Crystal record: Ba3SrHf4O12 (Amm2)

Ba3SrHf4O12 was derived from SrHfO3 (Cmcm) by replacing 75% of the Sr by Ba in an ordered pattern.

How was it computed?
VASP relaxed the cell in HSE06, with PBE PAW potentials (O, Sr_sv, Ba_sv_GW, Hf_pv), a 520 eV cutoff, Gaussian smearing of 0.02 eV, 25% exact exchange screened at 0.2 1/Å, and energies, forces and stresses corrected to twice the k-points along each axis by r2SCAN's change. A copy was also relaxed with r2SCAN (VASP).

Computing times, on virtual CPUs of a shared Intel Xeon server
Method | k-points | One run
HSE06 (VASP) | 2×2×2 | 6 min on 16 CPUs
r2SCAN (VASP) | 4×4×3 | 7.8 min on 2 CPUs
DD-r2SCANH (VASP) | 2×2×2 | 4.5 min on 16 CPUs
One run is the wall time to compute the 20-atom cell from scratch, at fixed geometry with those k-points, plus any analysis of its bands, orbitals and charges, which differs between methods. One run of DD-r2SCANH (VASP) leaves out the run for its permittivity. Semilocal runs correct the energies, forces and stresses of HSE06 (VASP) for a coarse k-mesh, and a single run's time leaves them out.

The HSE06 k-mesh is coarse, which can put its gap about 0.1 eV off.

Where are the atoms?
The crystal is orthorhombic (Amm2). Its primitive cell in extended XYZ format, in Å:
20
Lattice="4.1366 -4.148 0 4.1366 4.148 0 0 0 8.2725" pbc="T T T"
O 2.062 -0.001 4.16
O 6.211 -0.001 4.16
O 6.211 -0.001 8.249
O 2.062 -0.001 8.249
O 4.137 -2.025 4.321
O 4.137 2.063 4.007
O 4.137 2.063 0.129
O 4.137 -2.025 8.088
O 6.022 2.032 6.204
O 2.205 -2.084 2.068
O 6.069 -2.084 2.068
O 2.251 2.032 6.204
Ba 4.137 -4.147 6.204
Ba 4.137 4.133 2.068
Ba 4.137 0.003 2.068
Sr 4.137 0.039 6.204
Hf 6.204 -2.073 4.151
Hf 6.204 -2.073 8.258
Hf 2.069 -2.073 4.151
Hf 2.069 -2.073 8.258

What is known of its stability?
At 0 K, the machine-learned potential SevenNet-0 finds no imaginary vibration in a supercell of 80 atoms.

What does the calculation predict?
Band gap (eV): HSE06 gives 5.25, r2SCAN gives 4.27
Formation energy (eV/atom): HSE06 gives −3.552, r2SCAN gives −3.745
Volume per atom (Å³): HSE06 gives 14.19, r2SCAN gives 14.26

In HSE06 the valence edge is mainly O p; the conduction edge is mainly Hf d.